Computed properties of TaMo2Se4S2 (Cm)

This crystal was derived from TaMo2Se6 (Cm; itself made from MoSe2 by substitution) by replacing 33.3% of the Se by S in an ordered pattern.

How was it computed?
We optimised the atoms and lattice with plane-wave r2SCAN+D3(BJ) in VASP, keeping the symmetry. For comparison we relaxed it with rev-vdW-DF2 (VASP).

Computing times, on virtual CPUs of a shared AMD EPYC server
Method | k-points | One run
r2SCAN+D3(BJ) (VASP) | 10×5×10 | not given
r2SCAN+D3(BJ) (GPAW) | 10×5×10 | 13 min on 8 CPUs
rev-vdW-DF2 (VASP) | 10×5×10 | not given
OFR2 (VASP) | 10×5×10 | not given
One run is the wall time to compute the 9-atom cell from scratch, at fixed geometry with those k-points, plus any analysis of its bands, orbitals and charges, which differs between methods.

The formation energy's elemental references include the S8 molecule. The density of states is a broadened average over interpolated bands, and can be 20% or more from the value at the Fermi level itself.

What does the calculation predict?
Formation energy (eV/atom): r2SCAN+D3(BJ) gives −0.914, rev-vdW-DF2 gives −0.847
Volume per atom (Å³): r2SCAN+D3(BJ) gives 20.01, rev-vdW-DF2 gives 19.95
Density of states within 0.4 eV of E_F (states/eV per atom): r2SCAN+D3(BJ) gives 0.33, rev-vdW-DF2 gives 0.38

It has no band gap in r2SCAN+D3(BJ), and the states at the Fermi level are mainly Mo d and Ta d.

Where are the atoms?
{"space_group": "Cm (No. 8)", "abc_angstrom": [17.236, 3.322, 6.575], "angles": [90, 106.89, 90], "sites": [["Se", "2a", 0.8613, 0, 0.7386], ["Se", "2a", 0.9171, 0, 0.2625], ["Se", "2a", 0.1939, 0, 0.7318], ["S", "2a", 0.2493, 0, 0.233], ["S", "2a", 0.5273, 0, 0.7611], ["Se", "2a", 0.585, 0, 0.272], ["Mo", "2a", 0.7784, 0, 0.9975], ["Mo", "2a", 0.4445, 0, 0.002], ["Ta", "2a", 0.1095, 0, 0.9985]]}